Relaxed structures from a DFT study of Pd on Y's site in Y2O3 (Ia-3)

They can include metastable forms and reference structures, such as a clean host or a free molecule. Learned potentials proposed many of the starting structures, and made any amorphous part.

A periodic cell (O96PdY63, charge -3), relaxed in r2SCAN:
160
Lattice="-10.6087 -10.6087 0 -10.6087 0 -10.6087 0 -10.6087 -10.6087" pbc="T T T"
O -12.35 -12.163 -19.944
O -14.893 -14.443 -19.836
O -17.262 -16.924 -19.693
Y -13.603 -15.913 -18.564
Y -12.901 -10.581 -18.608
Y -10.589 -8 -18.266
Y -15.881 -13.244 -18.219
O -17.266 -14.857 -17.391
O -14.536 -11.631 -17.374
O -16.929 -19.689 -17.273
O -14.848 -17.381 -17.257
O -9.191 -9.548 -17.347
O -11.631 -12.102 -17.22
O -19.693 -17.272 -16.945
O -14.398 -14.517 -16.949
O -12.058 -9.236 -16.878
Y -13.249 -18.216 -15.881
Y -15.897 -15.891 -15.892
Y -10.605 -15.914 -15.905
Y -18.568 -13.604 -15.917
Y -13.247 -12.887 -15.905
Y -15.918 -10.611 -15.905
Y -10.583 -10.61 -15.919
Y -7.948 -8.285 -15.906
O -14.443 -19.832 -14.89
O -17.395 -17.263 -14.857
O -12.095 -14.521 -14.859
O -14.43 -9.231 -14.869
O -9.092 -11.996 -14.85
O -11.644 -17.376 -14.529
O -19.834 -14.903 -14.456
O -16.95 -14.395 -14.52
O -14.86 -12.092 -14.519
O -9.544 -9.111 -14.513
O -11.651 -6.812 -14.538
O -14.526 -16.947 -14.393
O -9.227 -14.868 -14.423
O -11.97 -11.642 -14.386
O -6.686 -9.565 -14.417
Y -15.92 -18.566 -13.602
Y -10.599 -13.258 -13.603
Y -13.596 -10.6 -13.259
Y -8.295 -10.611 -13.259
Y -3 -10.599 -13.263
Y -12.932 -5.316 -13.277
Y -18.218 -15.875 -13.243
Y -12.897 -15.904 -13.239
Y -10.612 -18.585 -12.903
Y -5.311 -13.274 -12.936
Y -15.904 -13.243 -12.89
Y -10.601 -7.959 -12.922
O -12.154 -19.954 -12.33
O -19.928 -12.414 -12.179
O -9.224 -16.888 -12.065
O -14.519 -14.864 -12.086
O -6.697 -11.676 -12.113
O -17.202 -11.619 -12.117
O -11.971 -9.568 -12.098
O -9.222 -6.358 -12.121
O -11.641 -14.388 -11.974
O -9.565 -12.1 -11.979
O -4.362 -9.153 -11.996
O -14.838 -9.093 -11.995
O -6.354 -6.782 -11.987
O -11.682 -3.837 -12.017
O -6.805 -14.536 -11.652
O -3.837 -12.012 -11.679
O -12.102 -6.696 -11.676
O -12.099 -17.226 -11.617
O -17.375 -14.523 -11.627
O -14.372 -11.976 -11.644
O -9.111 -9.234 -11.648
Y -7.964 -18.241 -10.564
Y -10.599 -15.909 -10.593
Y -13.255 -13.604 -10.596
Y -18.595 -12.891 -10.563
Y -7.956 -12.921 -10.607
Y -15.897 -10.589 -10.608
Y -10.601 -10.609 -10.607
Y -5.306 -10.629 -10.615
Y -13.243 -8.298 -10.61
Y -2.627 -8.323 -10.648
Y -7.957 -7.611 -10.613
Y -10.607 -5.295 -10.634
Y -5.304 -5.302 -10.603
Y -13.268 -2.999 -10.606
Pd -20.026 -10.344 -10.232
O -12.091 -11.982 -9.565
O -6.829 -9.242 -9.571
O -17.244 -9.144 -9.561
O -14.401 -6.682 -9.567
O -3.841 -6.688 -9.58
O -9.133 -3.975 -9.581
O -9.107 -14.511 -9.548
O -9.544 -17.348 -9.204
O -14.865 -14.425 -9.225
O -16.88 -12.054 -9.221
O -6.362 -12.121 -9.225
O -11.63 -9.117 -9.233
O -9.574 -6.82 -9.241
O -12.003 -4.369 -9.159
O -11.989 -14.855 -9.094
O -9.231 -11.647 -9.115
O -3.996 -9.605 -9.126
O -14.48 -9.549 -9.108
O -1.285 -8.9 -9.089
O -6.696 -6.355 -9.118
O -9.159 -1.265 -8.812
Y -10.607 -13.257 -8.296
Y -5.306 -7.977 -8.324
Y -15.87 -7.938 -8.286
Y -10.696 -2.657 -8.292
Y -12.906 -10.607 -7.955
Y -7.612 -10.614 -7.954
Y -18.215 -10.55 -8.003
Y -8.328 -5.304 -7.971
Y -2.994 -5.338 -7.97
Y -8.284 -15.902 -7.946
Y -10.61 -7.956 -7.608
Y -5.309 -2.641 -7.615
O -14.527 -11.651 -6.806
O -9.242 -9.576 -6.815
O -1.375 -6.353 -6.8
O -11.985 -6.349 -6.785
O -6.695 -4.266 -6.819
O -9.564 -14.416 -6.688
O -11.665 -12.112 -6.69
O -6.357 -9.122 -6.686
O -4.265 -6.82 -6.696
O -9.585 -3.843 -6.677
O -6.788 -11.99 -6.353
O -12.117 -9.222 -6.355
O -3.824 -3.948 -6.358
O -9.12 -6.698 -6.348
O -6.785 -1.378 -6.341
Y -13.273 -12.933 -5.312
Y -10.626 -10.611 -5.292
Y -7.976 -8.332 -5.291
Y -2.639 -7.628 -5.316
Y -5.32 -5.324 -5.322
Y 0 -5.325 -5.325
Y -7.966 -2.993 -5.335
Y -5.313 -0.001 -5.314
O -9.143 -11.991 -4.352
O -6.815 -6.698 -4.264
O -1.522 -3.968 -4.299
O -9.596 -9.128 -3.964
O -4.289 -1.519 -3.959
O -6.357 -3.827 -3.948
O -12.011 -11.68 -3.832
O -6.696 -9.585 -3.817
O -3.944 -6.361 -3.828
Y -10.606 -13.285 -3.017
Y -5.327 -7.971 -2.995
Y -8.322 -10.679 -2.602
Y -7.618 -5.314 -2.642
O -3.959 -4.292 -1.524
O -6.342 -6.797 -1.379
O -8.973 -9.087 -1.238
Y -5.309 -5.314 -0.004

A periodic cell (O96PdY63, charge -2, atomic moments summing to 1 μB), relaxed in r2SCAN:
160
Lattice="-10.6087 -10.6087 0 -10.6087 0 -10.6087 0 -10.6087 -10.6087" pbc="T T T"
O -12.187 -11.992 -20.098
O -14.868 -14.414 -19.846
O -17.277 -16.953 -19.717
Y -13.595 -15.895 -18.573
Y -12.895 -10.547 -18.596
Y -15.89 -13.242 -18.227
Y -10.619 -7.948 -18.202
O -17.273 -14.862 -17.414
O -14.522 -11.631 -17.399
O -9.214 -9.558 -17.392
O -16.942 -19.71 -17.28
O -14.86 -17.39 -17.286
O -11.627 -12.082 -17.278
O -14.405 -14.52 -16.958
O -19.7 -17.267 -16.937
O -12.074 -9.23 -16.851
Y -13.253 -18.218 -15.901
Y -15.903 -15.899 -15.91
Y -18.566 -13.605 -15.924
Y -13.241 -12.893 -15.927
Y -10.592 -10.605 -15.914
Y -7.949 -8.291 -15.913
O -14.419 -19.839 -14.873
O -17.397 -17.274 -14.866
O -12.098 -14.53 -14.87
O -9.1 -11.993 -14.852
O -14.435 -9.226 -14.861
O -11.638 -17.412 -14.529
O -19.832 -14.891 -14.453
O -16.946 -14.402 -14.534
O -14.855 -12.097 -14.535
O -9.55 -9.105 -14.524
O -11.656 -6.796 -14.523
O -14.526 -16.949 -14.417
O -9.23 -14.875 -14.42
O -11.974 -11.651 -14.405
O -6.681 -9.562 -14.418
Y -15.911 -18.562 -13.606
Y -10.606 -13.265 -13.603
Y -18.218 -15.879 -13.255
Y -12.897 -15.922 -13.255
Y -13.599 -10.604 -13.263
Y -8.3 -10.605 -13.259
Y -12.929 -5.301 -13.259
Y -2.984 -10.609 -13.237
Y -10.605 -18.632 -12.873
Y -5.312 -13.268 -12.923
Y -15.9 -13.248 -12.906
Y -10.606 -7.947 -12.918
O -19.878 -12.417 -12.207
O -12.056 -20.107 -12.141
O -9.232 -16.955 -12.083
O -14.518 -14.871 -12.1
O -6.704 -11.672 -12.112
O -17.213 -11.613 -12.098
O -11.981 -9.559 -12.102
O -9.229 -6.337 -12.111
O -11.634 -14.422 -11.979
O -9.573 -12.098 -11.984
O -14.852 -9.102 -11.984
O -4.32 -9.139 -12.001
O -6.354 -6.791 -11.992
O -11.675 -3.812 -12.006
O -6.808 -14.544 -11.653
O -3.841 -11.995 -11.665
O -12.1 -6.679 -11.652
O -12.106 -17.274 -11.644
O -17.365 -14.533 -11.645
O -14.382 -11.984 -11.648
O -9.118 -9.226 -11.649
Y -7.975 -18.262 -10.607
Y -10.61 -15.944 -10.595
Y -13.254 -13.618 -10.607
Y -18.564 -12.909 -10.605
Y -7.965 -12.926 -10.611
Y -15.898 -10.605 -10.6
Y -10.609 -10.609 -10.609
Y -5.321 -10.612 -10.618
Y -13.253 -8.291 -10.607
Y -2.654 -8.308 -10.612
Y -7.964 -7.599 -10.611
Y -10.608 -5.273 -10.622
Y -5.305 -5.304 -10.609
Y -13.244 -2.955 -10.61
O -9.118 -14.538 -9.565
O -12.1 -11.991 -9.568
O -17.377 -9.222 -9.553
O -6.836 -9.234 -9.569
O -14.41 -6.673 -9.564
O -3.853 -6.684 -9.572
O -9.112 -3.943 -9.574
O -9.543 -17.405 -9.211
O -14.864 -14.426 -9.226
O -16.898 -12.079 -9.217
O -6.366 -12.115 -9.234
O -11.645 -9.119 -9.234
O -9.584 -6.795 -9.238
O -11.989 -14.88 -9.107
O -9.238 -11.658 -9.116
O -4.005 -9.605 -9.12
O -14.515 -9.545 -9.106
O -6.701 -6.346 -9.118
O -11.987 -4.262 -9.135
O -9.162 -1.11 -9.077
O -1.341 -8.8 -9.01
Y -10.613 -13.27 -8.3
Y -5.319 -7.969 -8.311
Y -15.906 -7.949 -8.294
Y -10.613 -2.585 -8.344
Y -8.289 -15.916 -7.958
Y -18.234 -10.608 -7.981
Y -12.919 -10.612 -7.958
Y -7.62 -10.614 -7.954
Y -8.321 -5.295 -7.962
Y -3 -5.338 -7.963
Y -10.612 -7.952 -7.615
Y -5.307 -2.655 -7.612
O -14.537 -11.655 -6.799
O -9.244 -9.566 -6.812
O -11.988 -6.343 -6.798
O -1.386 -6.327 -6.765
O -6.692 -4.268 -6.801
O -9.562 -14.421 -6.694
O -11.669 -12.112 -6.694
O -6.364 -9.12 -6.683
O -4.272 -6.815 -6.683
O -9.58 -3.805 -6.689
O -6.783 -11.991 -6.357
O -12.119 -9.224 -6.365
O -3.821 -3.943 -6.352
O -9.121 -6.688 -6.348
O -6.799 -1.378 -6.345
Y -13.27 -12.926 -5.305
Y -10.626 -10.612 -5.304
Y -5.305 -10.609 -5.304
Y -7.977 -8.324 -5.29
Y -2.652 -7.612 -5.294
Y -10.609 -5.304 -5.304
Y -5.316 -5.318 -5.307
Y 0 -5.304 -5.304
Y -7.965 -2.999 -5.316
Y -5.305 0 -5.304
O -9.144 -11.988 -4.367
O -6.813 -6.697 -4.26
O -1.518 -3.95 -4.281
O -9.591 -9.135 -3.939
O -6.358 -3.827 -3.931
O -4.276 -1.507 -3.937
O -12.005 -11.66 -3.825
O -6.696 -9.586 -3.819
O -3.946 -6.355 -3.803
Y -10.599 -13.269 -3.016
Y -5.329 -7.976 -2.991
Y -8.323 -10.67 -2.622
Y -7.623 -5.322 -2.644
O -3.941 -4.264 -1.5
O -6.35 -6.804 -1.371
O -9.031 -9.225 -1.119
Y -5.305 -5.304 0
Pd 0 0 -0.001

A periodic cell (O96PdY63, atomic moments summing to 1 μB), relaxed in r2SCAN:
160
Lattice="-10.6087 -10.6087 0 -10.6087 0 -10.6087 0 -10.6087 -10.6087" pbc="T T T"
O -12.167 -12.039 -20.129
O -14.871 -14.425 -19.838
O -17.285 -16.946 -19.714
Y -13.605 -15.918 -18.563
Y -12.893 -10.645 -18.573
Y -15.912 -13.266 -18.215
Y -10.58 -7.98 -18.238
O -17.294 -14.87 -17.393
O -14.531 -11.66 -17.401
O -9.227 -9.568 -17.386
O -16.966 -19.728 -17.295
O -14.866 -17.413 -17.284
O -11.642 -12.113 -17.275
O -19.725 -17.302 -16.957
O -14.419 -14.54 -16.952
O -12.091 -9.226 -16.985
Y -13.251 -18.227 -15.906
Y -15.911 -15.918 -15.908
Y -18.569 -13.603 -15.898
Y -13.264 -12.922 -15.904
Y -10.614 -10.609 -15.904
Y -7.952 -8.303 -15.901
O -14.4 -19.853 -14.855
O -17.399 -17.298 -14.86
O -12.105 -14.544 -14.861
O -9.118 -11.985 -14.864
O -14.414 -9.231 -14.873
O -11.643 -17.418 -14.523
O -16.959 -14.427 -14.528
O -14.878 -12.105 -14.528
O -9.564 -9.117 -14.527
O -11.651 -6.8 -14.542
O -14.528 -16.965 -14.416
O -19.85 -14.859 -14.399
O -9.231 -14.867 -14.426
O -11.992 -11.653 -14.412
O -6.672 -9.566 -14.411
Y -15.893 -18.573 -13.593
Y -10.61 -13.265 -13.604
Y -18.222 -15.916 -13.256
Y -12.909 -15.932 -13.253
Y -13.615 -10.611 -13.257
Y -8.299 -10.61 -13.255
Y -12.919 -5.306 -13.269
Y -2.965 -10.638 -13.246
Y -10.583 -18.587 -12.881
Y -15.929 -13.263 -12.909
Y -5.306 -13.263 -12.921
Y -10.611 -7.959 -12.915
O -9.232 -16.939 -12.099
O -14.539 -14.873 -12.106
O -17.326 -11.655 -12.108
O -6.676 -11.645 -12.096
O -11.991 -9.569 -12.103
O -9.229 -6.354 -12.101
O -11.895 -20.278 -12.01
O -11.655 -14.43 -11.986
O -9.565 -12.105 -11.985
O -14.881 -9.118 -11.988
O -4.195 -9.119 -11.982
O -6.34 -6.803 -11.984
O -11.647 -3.82 -11.993
O -20.289 -11.979 -11.934
O -6.798 -14.53 -11.653
O -3.816 -11.997 -11.664
O -12.105 -6.685 -11.657
O -12.09 -17.329 -11.643
O -17.432 -14.523 -11.643
O -14.44 -11.988 -11.644
O -9.115 -9.23 -11.647
Y -7.958 -18.216 -10.602
Y -10.608 -15.911 -10.603
Y -13.265 -13.606 -10.611
Y -18.619 -12.867 -10.631
Y -7.952 -12.913 -10.605
Y -15.935 -10.605 -10.612
Y -10.609 -10.609 -10.609
Y -5.283 -10.613 -10.606
Y -13.265 -8.304 -10.613
Y -2.598 -8.35 -10.587
Y -7.952 -7.612 -10.606
Y -10.61 -5.306 -10.614
Y -5.304 -5.304 -10.609
Y -13.259 -3.001 -10.616
O -9.113 -14.532 -9.561
O -12.102 -11.987 -9.571
O -17.401 -9.22 -9.554
O -6.777 -9.229 -9.574
O -14.419 -6.687 -9.565
O -3.785 -6.694 -9.575
O -9.127 -3.888 -9.575
O -0.928 -9.238 -9.284
O -9.57 -17.397 -9.224
O -14.877 -14.414 -9.234
O -17.022 -12.098 -9.235
O -6.336 -12.099 -9.23
O -11.652 -9.112 -9.232
O -9.562 -6.787 -9.232
O -9.323 -0.938 -9.209
O -11.989 -14.863 -9.116
O -9.226 -11.648 -9.115
O -14.541 -9.572 -9.122
O -3.891 -9.562 -9.109
O -6.679 -6.344 -9.112
O -11.985 -4.278 -9.119
Y -10.606 -13.258 -8.303
Y -15.911 -7.954 -8.297
Y -5.288 -7.954 -8.309
Y -10.635 -2.63 -8.337
Y -18.252 -10.579 -7.972
Y -12.918 -10.607 -7.963
Y -7.602 -10.606 -7.961
Y -8.308 -5.285 -7.965
Y -2.994 -5.301 -7.962
Y -8.299 -15.911 -7.949
Y -10.607 -7.952 -7.614
Y -5.324 -2.644 -7.624
O -14.545 -11.651 -6.806
O -9.225 -9.564 -6.806
O -11.986 -6.351 -6.792
O -1.367 -6.358 -6.819
O -6.689 -4.252 -6.802
O -9.566 -14.417 -6.676
O -11.653 -12.1 -6.69
O -6.339 -9.112 -6.69
O -4.258 -6.79 -6.69
O -9.574 -3.799 -6.695
O -12.099 -9.233 -6.353
O -9.112 -6.673 -6.356
O -3.818 -3.919 -6.357
O -6.817 -1.364 -6.363
O -6.803 -11.986 -6.345
Y -13.265 -12.915 -5.317
Y -10.603 -10.608 -5.313
Y -5.304 -10.609 -5.304
Y -7.954 -8.295 -5.314
Y -2.648 -7.614 -5.32
Y -10.609 -5.304 -5.305
Y -5.306 -5.299 -5.31
Y 0 -5.304 -5.304
Y -7.966 -2.99 -5.312
Y -5.304 0 -5.304
O -6.798 -6.677 -4.266
O -1.492 -3.915 -4.261
O -9.126 -11.991 -4.232
O -9.574 -9.104 -3.942
O -6.351 -3.804 -3.934
O -4.251 -1.489 -3.922
O -11.99 -11.65 -3.832
O -6.686 -9.557 -3.817
O -3.924 -6.347 -3.825
Y -10.637 -13.237 -2.98
Y -5.305 -7.951 -3.002
Y -7.612 -5.299 -2.654
Y -8.324 -10.573 -2.644
O -3.932 -4.271 -1.504
O -6.346 -6.793 -1.38
O -9.051 -9.179 -1.088
Y -5.304 -5.304 0
Pd 0 0 0

A periodic cell (O96PdY63, charge +2, atomic moments summing to 0.9 μB), relaxed in r2SCAN:
160
Lattice="-10.6087 -10.6087 0 -10.6087 0 -10.6087 0 -10.6087 -10.6087" pbc="T T T"
O -11.966 -11.894 -20.34
O -14.858 -14.405 -19.852
O -17.299 -16.961 -19.724
Y -13.597 -15.901 -18.568
Y -12.882 -10.627 -18.58
Y -15.916 -13.26 -18.225
Y -10.569 -7.963 -18.227
O -17.294 -14.867 -17.402
O -14.521 -11.649 -17.424
O -9.223 -9.572 -17.396
O -16.961 -19.725 -17.302
O -14.867 -17.403 -17.295
O -11.651 -12.109 -17.337
O -19.724 -17.301 -16.96
O -14.423 -14.535 -16.965
O -12.102 -9.234 -17.018
Y -13.259 -18.226 -15.916
Y -15.911 -15.911 -15.91
Y -18.567 -13.599 -15.901
Y -13.265 -12.923 -15.92
Y -10.608 -10.613 -15.912
Y -7.951 -8.301 -15.897
O -14.404 -19.852 -14.857
O -17.402 -17.295 -14.866
O -12.108 -14.544 -14.873
O -9.124 -11.987 -14.873
O -14.415 -9.234 -14.873
O -11.647 -17.427 -14.519
O -16.963 -14.425 -14.534
O -14.871 -12.108 -14.543
O -9.571 -9.121 -14.539
O -11.652 -6.801 -14.542
O -14.533 -16.965 -14.424
O -19.851 -14.858 -14.403
O -9.233 -14.874 -14.416
O -11.988 -11.656 -14.439
O -6.675 -9.566 -14.417
Y -15.9 -18.568 -13.598
Y -10.613 -13.265 -13.604
Y -18.224 -15.916 -13.26
Y -12.922 -15.92 -13.263
Y -13.603 -10.614 -13.264
Y -8.302 -10.611 -13.259
Y -2.992 -10.648 -13.254
Y -12.916 -5.32 -13.266
Y -10.63 -18.582 -12.879
Y -15.919 -13.265 -12.924
Y -5.32 -13.267 -12.915
Y -10.607 -7.959 -12.915
O -9.233 -17.022 -12.102
O -14.542 -14.874 -12.108
O -17.333 -11.651 -12.11
O -6.678 -11.646 -12.096
O -11.988 -9.567 -12.104
O -9.23 -6.346 -12.093
O -11.896 -20.339 -11.962
O -11.654 -14.44 -11.989
O -9.566 -12.105 -11.989
O -14.872 -9.125 -11.987
O -4.197 -9.116 -11.983
O -6.343 -6.802 -11.983
O -11.647 -3.824 -11.993
O -20.332 -11.966 -11.9
O -12.108 -17.337 -11.652
O -6.801 -14.542 -11.652
O -14.437 -11.99 -11.655
O -9.113 -9.23 -11.652
O -17.425 -14.521 -11.648
O -3.821 -11.993 -11.645
O -12.097 -6.68 -11.646
Y -7.963 -18.224 -10.568
Y -10.612 -15.913 -10.607
Y -13.263 -13.604 -10.613
Y -18.581 -12.881 -10.632
Y -7.959 -12.915 -10.606
Y -15.911 -10.61 -10.614
Y -10.608 -10.609 -10.609
Y -5.306 -10.608 -10.604
Y -13.258 -8.303 -10.611
Y -2.637 -8.337 -10.585
Y -7.954 -7.614 -10.604
Y -10.605 -5.305 -10.61
Y -5.304 -5.305 -10.609
Y -13.254 -2.994 -10.649
O -9.121 -14.538 -9.571
O -12.104 -11.988 -9.566
O -17.396 -9.225 -9.573
O -6.78 -9.228 -9.562
O -14.416 -6.676 -9.565
O -3.792 -6.697 -9.569
O -9.108 -3.881 -9.565
O -0.885 -9.252 -9.318
O -9.321 -0.88 -9.255
O -9.571 -17.394 -9.224
O -14.874 -14.416 -9.234
O -17.02 -12.103 -9.234
O -6.345 -12.093 -9.23
O -11.651 -9.113 -9.229
O -9.563 -6.778 -9.228
O -11.987 -14.873 -9.124
O -9.229 -11.651 -9.113
O -14.539 -9.572 -9.121
O -3.884 -9.566 -9.107
O -6.675 -6.344 -9.11
O -11.984 -4.196 -9.115
Y -10.61 -13.26 -8.303
Y -15.897 -7.951 -8.303
Y -5.298 -7.953 -8.294
Y -10.587 -2.636 -8.338
Y -8.301 -15.898 -7.952
Y -18.225 -10.57 -7.964
Y -12.915 -10.607 -7.958
Y -7.614 -10.604 -7.953
Y -8.295 -5.298 -7.954
Y -2.993 -5.302 -7.958
Y -10.604 -7.954 -7.614
Y -5.316 -2.65 -7.62
O -14.542 -11.652 -6.8
O -9.229 -9.562 -6.778
O -1.366 -6.361 -6.814
O -11.984 -6.345 -6.801
O -6.684 -4.253 -6.794
O -9.565 -14.417 -6.675
O -11.646 -12.097 -6.679
O -6.346 -9.111 -6.675
O -4.254 -6.794 -6.684
O -9.57 -3.791 -6.698
O -3.816 -3.923 -6.351
O -6.813 -1.366 -6.361
O -6.802 -11.985 -6.345
O -12.093 -9.231 -6.345
O -9.109 -6.674 -6.344
Y -13.266 -12.917 -5.32
Y -10.609 -10.605 -5.305
Y -5.304 -10.609 -5.304
Y -7.952 -8.295 -5.297
Y -2.65 -7.619 -5.316
Y -10.608 -5.304 -5.304
Y -5.307 -5.308 -5.307
Y 0 -5.305 -5.304
Y -7.957 -2.993 -5.301
Y -5.304 0 -5.304
O -6.794 -6.683 -4.253
O -1.494 -3.917 -4.257
O -9.115 -11.984 -4.2
O -9.566 -9.109 -3.88
O -6.35 -3.815 -3.923
O -4.256 -1.494 -3.916
O -11.993 -11.646 -3.821
O -6.696 -9.568 -3.793
O -3.923 -6.351 -3.815
Y -10.648 -13.255 -2.99
Y -5.301 -7.958 -2.993
Y -8.335 -10.591 -2.638
Y -7.62 -5.317 -2.649
O -3.918 -4.257 -1.494
O -6.36 -6.814 -1.365
O -9.252 -9.324 -0.877
Y -5.304 -5.305 0
Pd 0 -0.001 0

A periodic cell (O48PdY31, charge -2, atomic moments summing to 0.9 μB), relaxed in r2SCAN:
80
Lattice="0 0 -10.6087 0 10.6087 0 10.6087 0 0" pbc="T T T"
Y 5.303 0.012 -10.599
Y 0.013 5.317 -10.598
Y 5.324 5.325 -10.601
Y 7.997 7.665 -10.589
Pd 0.121 0.201 -9.653
O 6.787 3.946 -9.568
O 1.511 6.655 -9.558
O 3.816 1.4 -9.534
O 9.069 9.229 -9.432
O 9.354 1.753 -9.175
O 1.063 3.815 -9.212
O 6.372 6.813 -9.221
O 4.325 9.131 -9.211
O 6.647 1.054 -9.111
O 3.95 4.293 -9.097
O 9.238 6.342 -9.104
O 1.534 9.382 -8.994
Y 5.313 2.666 -8.3
Y 10.604 7.974 -8.287
Y 8.288 0.062 -7.953
Y 2.312 5.309 -7.952
Y 7.627 5.299 -7.961
Y 3.022 0.006 -7.948
Y 0.012 2.654 -7.607
Y 5.33 7.974 -7.604
O 1.409 1.052 -6.767
O 9.239 4.277 -6.776
O 3.943 6.355 -6.793
O 6.692 9.588 -6.784
O 4.279 1.512 -6.663
O 6.364 3.819 -6.666
O 1.048 6.795 -6.677
O 9.571 9.118 -6.643
O 9.131 1.402 -6.311
O 1.507 3.933 -6.332
O 6.814 6.685 -6.342
O 3.837 9.232 -6.336
Y 0.004 0.006 -5.287
Y 5.3 0.005 -5.285
Y 2.645 2.298 -5.279
Y 7.981 3.012 -5.265
Y 0.012 5.309 -5.29
Y 5.316 5.316 -5.294
Y 2.652 7.622 -5.308
Y 7.973 8.316 -5.295
O 6.776 1.396 -4.278
O 3.809 3.945 -4.258
O 9.112 6.679 -4.271
O 1.484 9.235 -4.322
O 1.033 1.496 -3.933
O 9.592 3.839 -3.91
O 4.277 6.816 -3.92
O 6.342 9.11 -3.934
O 3.913 1.035 -3.808
O 6.686 4.276 -3.79
O 1.397 6.345 -3.826
O 9.227 9.565 -3.799
Y 5.279 2.65 -2.999
Y 0.025 7.971 -2.985
Y 7.62 0.031 -2.647
Y 3.007 5.335 -2.632
Y 8.326 5.321 -2.636
Y 2.276 10.583 -2.582
Y 0.027 2.62 -2.265
Y 5.325 7.98 -2.29
O 9.067 1.28 -1.711
O 1.401 4.331 -1.464
O 6.708 6.372 -1.481
O 1.258 8.901 -1.508
O 3.981 9.587 -1.486
O 6.255 1.487 -1.39
O 4.284 3.847 -1.377
O 9.566 6.822 -1.369
O 1.64 1.476 -1.145
O 9.122 3.998 -1.017
O 3.855 6.691 -1.033
O 6.821 9.247 -1.031
Y 7.942 2.332 -0.08
Y 2.656 3 -0.006
Y 2.658 8.295 -0.005

A periodic cell (O48PdY31, charge +3), relaxed in HSE06:
80
Lattice="0 0 -10.6087 0 10.6087 0 10.6087 0 0" pbc="T T T"
Pd 10.418 0.191 -10.598
Y 2.638 3.008 -10.567
Y 2.921 8.129 -10.563
O 1.221 9.621 -9.753
O 9.182 9.434 -9.695
O 3.825 1.39 -9.57
O 6.806 3.936 -9.555
O 1.517 6.731 -9.541
O 9.618 1.487 -9.352
O 6.336 6.821 -9.255
O 1.038 3.856 -9.226
O 4.23 9.129 -9.179
O 6.691 1.066 -9.125
O 3.92 4.267 -9.136
O 9.224 6.442 -9.132
Y 5.32 2.688 -8.303
Y 10.581 7.917 -8.343
Y 8.297 0.018 -7.954
Y 7.614 5.325 -7.956
Y 3.111 0.085 -7.904
Y 2.318 5.314 -7.942
Y 0.042 2.661 -7.626
Y 5.312 7.94 -7.582
O 1.39 0.956 -6.847
O 9.246 4.248 -6.841
O 3.912 6.366 -6.775
O 6.694 9.574 -6.806
O 4.266 1.483 -6.686
O 6.36 3.828 -6.698
O 1.028 6.824 -6.7
O 9.589 9.129 -6.743
O 9.157 1.375 -6.395
O 1.492 3.885 -6.368
O 6.797 6.691 -6.356
O 3.796 9.249 -6.321
Y 2.656 2.305 -5.287
Y 7.959 2.988 -5.333
Y 0.005 5.269 -5.338
Y 5.306 5.295 -5.312
Y 2.654 7.612 -5.272
Y 7.955 8.312 -5.348
Y 0.006 10.607 -5.292
Y 5.325 10.599 -5.286
O 6.816 1.36 -4.259
O 3.822 3.893 -4.278
O 9.13 6.683 -4.291
O 1.492 9.216 -4.013
O 1.06 1.491 -3.894
O 9.558 3.797 -3.941
O 4.244 6.768 -3.93
O 6.368 9.112 -3.935
O 3.911 1.027 -3.775
O 6.692 4.251 -3.825
O 1.36 6.318 -3.828
O 9.234 9.551 -3.831
Y 10.516 7.849 -3.086
Y 5.326 2.653 -3.008
Y 2.997 5.245 -2.685
Y 8.293 5.282 -2.678
Y 7.6 10.563 -2.662
Y 2.337 0.076 -2.614
Y 5.319 7.927 -2.356
Y 10.579 2.678 -2.292
O 1.37 4.22 -1.49
O 6.72 6.362 -1.503
O 3.865 9.501 -1.47
O 9.232 0.97 -1.353
O 6.372 1.478 -1.392
O 4.247 3.765 -1.382
O 9.597 6.821 -1.393
O 9.105 3.926 -1.058
O 3.87 6.611 -1.088
O 6.749 9.226 -1.063
O 1.25 1.322 -0.904
O 0.98 9.246 -0.552
Y 7.936 7.644 -0.054
Y 5.315 0.021 -0.009
Y 7.899 2.331 -0.006
Y 0.004 5.306 -0.014
Y 5.346 5.262 -0.026

A periodic cell (O48PdY31, charge +2, net moment 1 μB), relaxed in HSE06:
80
Lattice="0 0 -10.6087 0 10.6087 0 10.6087 0 0" pbc="T T T"
Y 5.296 0 -10.608
Y 7.958 2.267 -10.593
Y 2.656 3.027 -10.541
O 9.276 9.386 -9.822
O 3.825 1.393 -9.579
O 6.812 3.917 -9.565
O 1.484 6.731 -9.565
O 9.729 1.344 -9.327
O 1.265 9.739 -9.266
O 1.033 3.855 -9.214
O 6.347 6.814 -9.248
O 4.179 9.133 -9.229
O 6.718 1.043 -9.119
O 3.911 4.26 -9.113
O 9.225 6.444 -9.131
Y 5.321 2.668 -8.296
Y 0.029 7.962 -8.333
Y 2.988 0.054 -7.953
Y 7.609 5.327 -7.956
Y 8.324 0.013 -7.95
Y 2.303 5.328 -7.937
Y 0.048 2.653 -7.609
Y 5.279 7.963 -7.619
O 1.382 1.042 -6.751
O 9.238 4.252 -6.815
O 3.91 6.363 -6.784
O 9.56 9.132 -6.76
O 6.685 9.576 -6.818
O 4.247 1.494 -6.69
O 6.352 3.824 -6.691
O 1.028 6.827 -6.7
O 9.119 1.384 -6.411
O 6.773 6.692 -6.361
O 3.784 9.246 -6.357
O 1.484 3.922 -6.346
Y 5.295 -0.001 -5.302
Y 10.6 0.002 -5.303
Y 2.657 2.31 -5.274
Y 7.945 2.995 -5.319
Y 5.295 5.304 -5.305
Y 10.599 5.306 -5.305
Y 2.648 7.616 -5.286
Y 7.936 8.301 -5.337
O 6.807 1.364 -4.252
O 9.106 6.688 -4.26
O 3.817 3.918 -4.245
O 1.472 9.227 -4.198
O 9.565 3.784 -3.909
O 4.242 6.785 -3.918
O 6.348 9.114 -3.917
O 9.21 9.566 -3.856
O 3.906 1.036 -3.788
O 1.034 1.479 -3.848
O 6.682 4.249 -3.825
O 1.355 6.355 -3.795
Y 5.315 2.649 -2.989
Y 10.547 7.955 -3
Y 2.983 5.286 -2.651
Y 8.29 5.278 -2.669
Y 2.269 10.595 -2.658
Y 7.604 10.56 -2.655
Y 10.562 2.646 -2.275
Y 5.269 7.941 -2.312
O 1.368 4.165 -1.478
O 6.681 6.35 -1.496
O 3.875 9.567 -1.489
O 6.409 1.474 -1.378
O 4.243 3.794 -1.361
O 9.559 6.756 -1.394
O 9.328 0.871 -1.342
O 0.86 9.267 -1.281
O 9.111 3.88 -1.039
O 3.782 6.693 -1.041
O 6.77 9.216 -1.03
O 1.318 1.225 -0.79
Y 7.934 7.579 -0.066
Pd 10.6 0.003 -0.001
Y 5.296 5.303 0
Y 10.603 5.306 -0.001
Y 2.633 8.343 -0.019
